Relaxed structures: Ti2AlN

Hydrostatic pressure was applied to Ti2AlN. The atoms and the lattice relaxed at each pressure.

Ti2AlN (P63/mmc), relaxed in PW91 (SIESTA):
{"group": "P6_3/mmc", "cell": {"a": 3.0, "c": 13.699}, "sites": [["Al", "2d", "1/3", "2/3", 0.75], ["N", "2a", 0, 0, 0], ["Ti", "4f", "1/3", "2/3", 0.0852]]}

Ti2AlN (P63/mmc), at 5 GPa, relaxed in PBEsol (our DFT code):
{"group": "P6_3/mmc", "cell": {"a": 2.937, "c": 13.4}, "sites": [["Al", "2d", "1/3", "2/3", 0.75], ["N", "2a", 0, 0, 0], ["Ti", "4f", "1/3", "2/3", 0.0858]]}

Ti2AlN (P63/mmc), at 5 GPa, relaxed in PBE (VASP):
{"group": "P6_3/mmc", "cell": {"a": 2.967, "c": 13.501}, "sites": [["Al", "2d", "1/3", "2/3", 0.75], ["N", "2a", 0, 0, 0], ["Ti", "4f", "1/3", "2/3", 0.0863]]}

Ti2AlN (P63/mmc), at 5 GPa, relaxed in PW91 (SIESTA):
{"group": "P6_3/mmc", "cell": {"a": 2.97, "c": 13.552}, "sites": [["Al", "2d", "1/3", "2/3", 0.75], ["N", "2a", 0, 0, 0], ["Ti", "4f", "1/3", "2/3", 0.086]]}

Ti2AlN (P63/mmc), at 10 GPa, relaxed in PBEsol (our DFT code):
{"group": "P6_3/mmc", "cell": {"a": 2.912, "c": 13.287}, "sites": [["Al", "2d", "1/3", "2/3", 0.75], ["N", "2a", 0, 0, 0], ["Ti", "4f", "1/3", "2/3", 0.0865]]}

Ti2AlN (P63/mmc), at 10 GPa, relaxed in PBE (VASP):
{"group": "P6_3/mmc", "cell": {"a": 2.94, "c": 13.383}, "sites": [["Al", "2d", "1/3", "2/3", 0.75], ["N", "2a", 0, 0, 0], ["Ti", "4f", "1/3", "2/3", 0.087]]}

Ti2AlN (P63/mmc), at 10 GPa, relaxed in PW91 (SIESTA):
{"group": "P6_3/mmc", "cell": {"a": 2.944, "c": 13.425}, "sites": [["Al", "2d", "1/3", "2/3", 0.75], ["N", "2a", 0, 0, 0], ["Ti", "4f", "1/3", "2/3", 0.0868]]}

Ti2AlN (P63/mmc), at 15 GPa, relaxed in PBEsol (our DFT code):
{"group": "P6_3/mmc", "cell": {"a": 2.89, "c": 13.186}, "sites": [["Al", "2d", "1/3", "2/3", 0.75], ["N", "2a", 0, 0, 0], ["Ti", "4f", "1/3", "2/3", 0.0871]]}

Ti2AlN (P63/mmc), at 15 GPa, relaxed in PBE (VASP):
{"group": "P6_3/mmc", "cell": {"a": 2.916, "c": 13.277}, "sites": [["Al", "2d", "1/3", "2/3", 0.75], ["N", "2a", 0, 0, 0], ["Ti", "4f", "1/3", "2/3", 0.0876]]}

Ti2AlN (P63/mmc), at 15 GPa, relaxed in r2SCAN (our DFT code):
{"group": "P6_3/mmc", "cell": {"a": 2.902, "c": 13.273}, "sites": [["Al", "2d", "1/3", "2/3", 0.75], ["N", "2a", 0, 0, 0], ["Ti", "4f", "1/3", "2/3", 0.0876]]}

Ti2AlN (P63/mmc), at 15 GPa, relaxed in PW91 (SIESTA):
{"group": "P6_3/mmc", "cell": {"a": 2.92, "c": 13.315}, "sites": [["Al", "2d", "1/3", "2/3", 0.75], ["N", "2a", 0, 0, 0], ["Ti", "4f", "1/3", "2/3", 0.0874]]}
